Relaxed structures: SnO

Sheets with different numbers of (001) layers were taken from layered SnO, stacked as in the bulk. Each sheet stands free in vacuum, and its atoms and in-plane lattice relaxed.

A sheet of SnO (P4/nmm), 2 layers, relaxed in optB88-vdW (SIESTA):
8
Lattice="3.8989 0 0 0 3.8989 0 0 0 20.0705" pbc="T T F"
Sn 1.949 0 6.329
O 0 0 7.519
O 1.949 1.949 7.519
Sn 0 1.949 8.702
Sn 1.949 0 11.368
O 0 0 12.551
O 1.949 1.949 12.551
Sn 0 1.949 13.742
